Relaxed structures: YSc2N3

In YSc2N3, one Sc atom in 8 (site 1 of 2) was replaced by Al or Hf. All runs used one cell of 24 atoms, in which the atoms and the lattice relaxed.

YSc2N3 (Pmmn), relaxed in r2SCAN:
{"group": "Pmmn", "origin": 2, "cell": {"a": 3.265, "b": 4.663, "c": 9.844}, "sites": [["N", "2b", 0.25, 0.75, 0.0814], ["N", "2b", 0.25, 0.75, 0.405], ["N", "2b", 0.25, 0.75, 0.7635], ["Sc", "2a", 0.25, 0.25, 0.079], ["Sc", "2a", 0.25, 0.25, 0.7599], ["Y", "2a", 0.25, 0.25, 0.4104]]}

YSc2N3 (Pmmn), relaxed in r2SCAN+rVV10:
{"group": "Pmmn", "origin": 2, "cell": {"a": 3.258, "b": 4.653, "c": 9.824}, "sites": [["N", "2b", 0.25, 0.75, 0.0814], ["N", "2b", 0.25, 0.75, 0.405], ["N", "2b", 0.25, 0.75, 0.7635], ["Sc", "2a", 0.25, 0.25, 0.079], ["Sc", "2a", 0.25, 0.25, 0.7599], ["Y", "2a", 0.25, 0.25, 0.4105]]}

YSc2N3 (Pmmn), relaxed in HSE12s:
{"group": "Pmmn", "origin": 2, "cell": {"a": 3.25, "b": 4.646, "c": 9.801}, "sites": [["N", "2b", 0.25, 0.75, 0.0815], ["N", "2b", 0.25, 0.75, 0.405], ["N", "2b", 0.25, 0.75, 0.7634], ["Sc", "2a", 0.25, 0.25, 0.0792], ["Sc", "2a", 0.25, 0.25, 0.7597], ["Y", "2a", 0.25, 0.25, 0.4106]]}

Al substituting for Sc (site 1 of 2) in YSc2N3 (Pmmn), 1 in 8, relaxed in r2SCAN:
24
Lattice="-3.2373 4.6505 0 -3.2373 -4.6505 0 3.2373 0 9.7716" pbc="T T T"
N -4.806 0 0.741
N -1.668 0 0.741
Sc -1.619 -2.325 0.751
Sc -1.619 2.325 0.751
N -3.237 -2.339 2.299
Sc -3.237 0 2.302
Sc 0 0 2.345
N -3.237 2.339 2.299
Y -1.619 -2.325 4.011
N -4.859 0 3.957
N -1.615 0 3.957
Y -1.619 2.325 4.011
N 0 -2.333 5.825
Y -3.237 0 5.783
Y 0 0 5.789
N 0 2.333 5.825
Sc -1.619 -2.325 7.449
Sc -1.619 2.325 7.449
N -1.572 0 7.52
N 1.572 0 7.52
N 0 -2.305 8.975
Sc -3.237 0 9.008
Al 0 0 8.978
N 0 2.305 8.975

Al substituting for Sc (site 1 of 2) in YSc2N3 (Pmmn), 1 in 8, relaxed in PBEsol:
24
Lattice="-3.2171 4.6177 0 -3.2171 -4.6177 0 3.2171 0 9.7042" pbc="T T T"
Sc -1.609 -2.309 0.746
N -4.78 0 0.739
N -1.654 0 0.739
Sc -1.609 2.309 0.746
N -3.217 -2.32 2.286
Sc -3.217 0 2.294
Sc 0 0 2.326
N -3.217 2.32 2.286
N -4.828 0 3.928
N -1.606 0 3.928
Y -1.609 -2.309 3.984
Y -1.609 2.309 3.984
Y -3.217 0 5.745
Y 0 0 5.745
N 0 -2.314 5.786
N 0 2.314 5.786
Sc -1.609 -2.309 7.392
Sc -1.609 2.309 7.392
N -1.568 0 7.46
N 1.568 0 7.46
N 0 -2.293 8.915
Sc -3.217 0 8.946
Al 0 0 8.921
N 0 2.293 8.915

Al substituting for Sc (site 1 of 2) in YSc2N3 (Pmmn), 1 in 8, relaxed in r2SCAN+rVV10:
24
Lattice="-3.2308 4.6401 0 -3.2308 -4.6401 0 3.2308 0 9.7529" pbc="T T T"
Sc -1.615 -2.32 0.749
N -4.797 0 0.74
N -1.664 0 0.74
Sc -1.615 2.32 0.749
N -3.231 -2.334 2.295
Sc -3.231 0 2.3
Sc 0 0 2.338
N -3.231 2.334 2.295
N -4.849 0 3.949
N -1.613 0 3.949
Y -1.615 -2.32 4.004
Y -1.615 2.32 4.004
N 0 -2.327 5.813
Y -3.231 0 5.772
Y 0 0 5.776
N 0 2.327 5.813
Sc -1.615 -2.32 7.434
Sc -1.615 2.32 7.434
N -1.57 0 7.505
N 1.57 0 7.505
N 0 -2.299 8.958
Sc -3.231 0 8.991
Al 0 0 8.962
N 0 2.299 8.958

Al substituting for Sc (site 1 of 2) in YSc2N3 (Pmmn), 1 in 8, relaxed in HSE12s:
24
Lattice="-3.2221 4.6321 0 -3.2221 -4.6321 0 3.2221 0 9.7279" pbc="T T T"
Sc -1.611 -2.316 0.747
N -4.786 0 0.74
N -1.658 0 0.74
Sc -1.611 2.316 0.747
N -3.222 -2.331 2.29
Sc -3.222 0 2.291
Sc 0 0 2.337
N -3.222 2.331 2.29
N -4.836 0 3.94
N -1.608 0 3.94
Y -1.611 -2.316 3.994
Y -1.611 2.316 3.994
N 0 -2.324 5.799
Y -3.222 0 5.753
Y 0 0 5.765
N 0 2.324 5.799
Sc -1.611 -2.316 7.414
Sc -1.611 2.316 7.414
N -1.566 0 7.484
N 1.566 0 7.484
N 0 -2.296 8.934
Al 0 0 8.936
N 0 2.296 8.934
Sc -3.222 0 8.967

Hf substituting for Sc (site 1 of 2) in YSc2N3 (Pmmn), 1 in 8, relaxed in r2SCAN:
24
Lattice="-3.2574 4.6626 0 -3.2574 -4.6626 0 3.2574 0 9.8454" pbc="T T T"
Sc -1.629 -2.331 0.796
N -4.868 0 0.771
N -1.646 0 0.771
Sc -1.629 2.331 0.796
N -3.257 -2.338 2.326
N -3.257 2.338 2.326
Sc -3.257 0 2.397
Sc 0 0 2.375
Y -1.629 -2.331 4.044
N -4.884 0 3.98
N -1.63 0 3.98
Y -1.629 2.331 4.044
Y -3.257 0 5.797
Y 0 0 5.771
N 0 -2.334 5.87
N 0 2.334 5.87
Sc -1.629 -2.331 7.459
N -1.611 0 7.541
N 1.611 0 7.541
Sc -1.629 2.331 7.459
N 0 -2.28 9.046
N 0 2.28 9.046
Sc -3.257 0 9.069
Hf 0 0 9.069

Hf substituting for Sc (site 1 of 2) in YSc2N3 (Pmmn), 1 in 8, relaxed in PBEsol:
24
Lattice="-3.2346 4.628 0 -3.2346 -4.628 0 3.2346 0 9.775" pbc="T T T"
Sc -1.617 -2.314 0.789
N -4.837 0 0.769
N -1.632 0 0.769
Sc -1.617 2.314 0.789
N -3.235 -2.32 2.31
N -3.235 2.32 2.31
Sc -3.235 0 2.38
Sc 0 0 2.359
Y -1.617 -2.314 4.017
N -4.85 0 3.951
N -1.619 0 3.951
Y -1.617 2.314 4.017
Y 0 0 5.729
N 0 -2.316 5.828
Y -3.235 0 5.754
N 0 2.316 5.828
Sc -1.617 -2.314 7.405
Sc -1.617 2.314 7.405
N -1.602 0 7.484
N 1.602 0 7.484
N 0 -2.268 8.982
Sc -3.235 0 9.005
Hf 0 0 9.004
N 0 2.268 8.982

Hf substituting for Sc (site 1 of 2) in YSc2N3 (Pmmn), 1 in 8, relaxed in r2SCAN+rVV10:
24
Lattice="-3.2504 4.652 0 -3.2504 -4.652 0 3.2504 0 9.8254" pbc="T T T"
Sc -1.625 -2.326 0.794
N -4.858 0 0.77
N -1.643 0 0.77
Sc -1.625 2.326 0.794
N -3.25 -2.332 2.321
N -3.25 2.332 2.321
Sc -3.25 0 2.392
Sc 0 0 2.37
Y -1.625 -2.326 4.037
N -4.874 0 3.972
N -1.627 0 3.972
Y -1.625 2.326 4.037
Y -3.25 0 5.784
Y 0 0 5.759
N 0 -2.328 5.859
N 0 2.328 5.859
Sc -1.625 -2.326 7.444
Sc -1.625 2.326 7.444
N -1.608 0 7.526
N 1.608 0 7.526
N 0 -2.276 9.028
N 0 2.276 9.028
Sc -3.25 0 9.051
Hf 0 0 9.05
